Relaxed structures: In2AlSb3

A uniaxial stress strained In2AlSb3 along [11-20]. Positive strain is tensile. Indices refer to the conventional cell of the ordered crystal (P3m1). On the cubic axes of the simpler crystal in which Al and In aren't told apart, [11-20] is of the type <110>. The atoms and the rest of the lattice relaxed, so that the only stress is the imposed one.

In2AlSb3 (P3m1), relaxed in LAK (VASP):
{"group": "P3m1", "cell": {"a": 4.633, "c": 11.343}, "sites": [["Al", "1a", 0, 0, 0.3337], ["In", "1b", "1/3", "2/3", 0.0049], ["In", "1c", "2/3", "1/3", 0.6619], ["Sb", "1a", 0, 0, 0.5723], ["Sb", "1b", "1/3", "2/3", 0.2612], ["Sb", "1c", "2/3", "1/3", 0.9159]]}

In2AlSb3 (P3m1), relaxed in PBE (CP2K):
{"group": "P3m1", "cell": {"a": 4.612, "c": 11.302}, "sites": [["Al", "1a", 0, 0, 0.3331], ["In", "1b", "1/3", "2/3", 0.0061], ["In", "1c", "2/3", "1/3", 0.6618], ["Sb", "1a", 0, 0, 0.5719], ["Sb", "1b", "1/3", "2/3", 0.2613], ["Sb", "1c", "2/3", "1/3", 0.9158]]}

In2AlSb3 (P3m1), -2% uniaxial strain along [11-20], relaxed in LDA (GPAW):
{"group": "Cm", "cell": {"a": 7.796, "b": 4.379, "c": 10.956, "beta": 90.51}, "sites": [["Al", "2a", 0.3327, 0, 0.3326], ["In", "2a", 0.165, 0.5, 0.6632], ["In", "2a", 0.4988, 0.5, 0.0059], ["Sb", "2a", 0.0012, 0, 0.2599], ["Sb", "2a", 0.1679, 0.5, 0.9157], ["Sb", "2a", 0.3342, 0, 0.5728]]}

In2AlSb3 (P3m1), -2% uniaxial strain along [11-20], relaxed in LAK (VASP):
{"group": "Cm", "cell": {"a": 8.07, "b": 4.541, "c": 11.381, "beta": 90.48}, "sites": [["Al", "2a", 0.33, 0, 0.3339], ["In", "2a", 0.0018, 0, 0.0062], ["In", "2a", 0.1659, 0.5, 0.6621], ["Sb", "2a", 0.17, 0.5, 0.9153], ["Sb", "2a", 0.3342, 0, 0.5715], ["Sb", "2a", 0.4981, 0.5, 0.261]]}

In2AlSb3 (P3m1), -2% uniaxial strain along [11-20], relaxed in PBE (CP2K):
{"group": "Cm", "cell": {"a": 8.048, "b": 4.52, "c": 11.341, "beta": 90.44}, "sites": [["Al", "2a", 0.3332, 0, 0.3334], ["In", "2a", 0.1648, 0.5, 0.6624], ["In", "2a", 0.4983, 0.5, 0.0067], ["Sb", "2a", 0.0015, 0, 0.2609], ["Sb", "2a", 0.1679, 0.5, 0.9153], ["Sb", "2a", 0.3343, 0, 0.5713]]}

In2AlSb3 (P3m1), -1% uniaxial strain along [11-20], relaxed in LDA (GPAW):
{"group": "Cm", "cell": {"a": 7.768, "b": 4.424, "c": 10.934, "beta": 90.25}, "sites": [["Al", "2a", 0.333, 0, 0.3324], ["In", "2a", 0.1659, 0.5, 0.6629], ["In", "2a", 0.4994, 0.5, 0.0056], ["Sb", "2a", 0.0006, 0, 0.2602], ["Sb", "2a", 0.1673, 0.5, 0.9159], ["Sb", "2a", 0.3338, 0, 0.5731]]}

In2AlSb3 (P3m1), -1% uniaxial strain along [11-20], relaxed in LAK (VASP):
{"group": "Cm", "cell": {"a": 8.048, "b": 4.587, "c": 11.359, "beta": 90.27}, "sites": [["Al", "2a", 0.3306, 0, 0.3338], ["In", "2a", 0.0016, 0, 0.0056], ["In", "2a", 0.1668, 0.5, 0.6619], ["Sb", "2a", 0.1689, 0.5, 0.9156], ["Sb", "2a", 0.3341, 0, 0.572], ["Sb", "2a", 0.498, 0.5, 0.2612]]}

In2AlSb3 (P3m1), -1% uniaxial strain along [11-20], relaxed in PBE (CP2K):
{"group": "Cm", "cell": {"a": 8.023, "b": 4.566, "c": 11.32, "beta": 90.23}, "sites": [["Al", "2a", 0.3332, 0, 0.3332], ["In", "2a", 0.1656, 0.5, 0.6621], ["In", "2a", 0.4991, 0.5, 0.0063], ["Sb", "2a", 0.0008, 0, 0.2611], ["Sb", "2a", 0.1675, 0.5, 0.9155], ["Sb", "2a", 0.3339, 0, 0.5716]]}

In2AlSb3 (P3m1), +1% uniaxial strain along [11-20], relaxed in LDA (GPAW):
{"group": "Cm", "cell": {"a": 7.712, "b": 4.513, "c": 10.891, "beta": 90.26}, "sites": [["Al", "2a", 0.1663, 0.5, 0.3319], ["In", "2a", 0.3326, 0, 0.6622], ["In", "2a", 0.4995, 0.5, 0.0049], ["Sb", "2a", 0.0005, 0, 0.2607], ["Sb", "2a", 0.1671, 0.5, 0.5737], ["Sb", "2a", 0.334, 0, 0.9165]]}

In2AlSb3 (P3m1), +1% uniaxial strain along [11-20], relaxed in LAK (VASP):
{"group": "Cm", "cell": {"a": 7.999, "b": 4.68, "c": 11.327, "beta": 90.25}, "sites": [["Al", "2a", 0.1651, 0.5, 0.3335], ["In", "2a", 0.0004, 0, 0.0047], ["In", "2a", 0.3334, 0, 0.6618], ["Sb", "2a", 0.1675, 0.5, 0.5725], ["Sb", "2a", 0.3346, 0, 0.9162], ["Sb", "2a", 0.4991, 0.5, 0.2613]]}

In2AlSb3 (P3m1), +1% uniaxial strain along [11-20], relaxed in PBE (CP2K):
{"group": "Cm", "cell": {"a": 7.955, "b": 4.659, "c": 11.284, "beta": 90.22}, "sites": [["Al", "2a", 0.1664, 0.5, 0.3329], ["In", "2a", 0.3323, 0, 0.6614], ["In", "2a", 0.4992, 0.5, 0.006], ["Sb", "2a", 0.0006, 0, 0.2616], ["Sb", "2a", 0.1672, 0.5, 0.5721], ["Sb", "2a", 0.3342, 0, 0.916]]}

In2AlSb3 (P3m1), +2% uniaxial strain along [11-20], relaxed in LDA (GPAW):
{"group": "Cm", "cell": {"a": 7.684, "b": 4.558, "c": 10.871, "beta": 90.52}, "sites": [["Al", "2a", 0.1658, 0.5, 0.3317], ["In", "2a", 0.3318, 0, 0.6619], ["In", "2a", 0.4991, 0.5, 0.0046], ["Sb", "2a", 0.001, 0, 0.261], ["Sb", "2a", 0.1676, 0.5, 0.574], ["Sb", "2a", 0.3348, 0, 0.9168]]}

In2AlSb3 (P3m1), +2% uniaxial strain along [11-20], relaxed in LAK (VASP):
{"group": "Cm", "cell": {"a": 7.974, "b": 4.726, "c": 11.31, "beta": 90.5}, "sites": [["Al", "2a", 0.1637, 0.5, 0.3332], ["In", "2a", 0.0007, 0, 0.0046], ["In", "2a", 0.3332, 0, 0.6616], ["Sb", "2a", 0.1682, 0.5, 0.5727], ["Sb", "2a", 0.3358, 0, 0.9164], ["Sb", "2a", 0.4984, 0.5, 0.2615]]}

In2AlSb3 (P3m1), +2% uniaxial strain along [11-20], relaxed in PBE (CP2K):
{"group": "Cm", "cell": {"a": 7.928, "b": 4.705, "c": 11.263, "beta": 90.46}, "sites": [["Al", "2a", 0.1663, 0.5, 0.3328], ["In", "2a", 0.3315, 0, 0.6611], ["In", "2a", 0.4986, 0.5, 0.0057], ["Sb", "2a", 0.0012, 0, 0.2619], ["Sb", "2a", 0.1676, 0.5, 0.5724], ["Sb", "2a", 0.3347, 0, 0.9162]]}

In2AlSb3 (P3m1), +2% uniaxial strain along [11-20], other dimensions held, relaxed in LDA (GPAW):
{"group": "Cm", "cell": {"a": 7.74, "b": 4.558, "c": 10.913, "beta": 90.0}, "sites": [["Al", "2a", 0.1659, 0.5, 0.3319], ["In", "2a", 0.3319, 0, 0.6619], ["In", "2a", 0.4991, 0.5, 0.0045], ["Sb", "2a", 0.0008, 0, 0.2609], ["Sb", "2a", 0.1675, 0.5, 0.5741], ["Sb", "2a", 0.3347, 0, 0.9167]]}

In2AlSb3 (P3m1), +2% uniaxial strain along [11-20], other dimensions held, relaxed in LAK (VASP):
{"group": "Cm", "cell": {"a": 8.026, "b": 4.726, "c": 11.341, "beta": 90.0}, "sites": [["Al", "2a", 0.1646, 0.5, 0.3335], ["In", "2a", 0.3336, 0, 0.6616], ["In", "2a", 0.4995, 0.5, 0.0042], ["Sb", "2a", 0.1685, 0.5, 0.5728], ["Sb", "2a", 0.3347, 0, 0.9164], ["Sb", "2a", 0.4991, 0.5, 0.2614]]}

In2AlSb3 (P3m1), +2% uniaxial strain along [11-20], other dimensions held, relaxed in PBE (CP2K):
{"group": "Cm", "cell": {"a": 7.989, "b": 4.705, "c": 11.302, "beta": 90.0}, "sites": [["Al", "2a", 0.1664, 0.5, 0.333], ["In", "2a", 0.3316, 0, 0.661], ["In", "2a", 0.4988, 0.5, 0.0056], ["Sb", "2a", 0.001, 0, 0.2618], ["Sb", "2a", 0.1675, 0.5, 0.5725], ["Sb", "2a", 0.3347, 0, 0.9162]]}
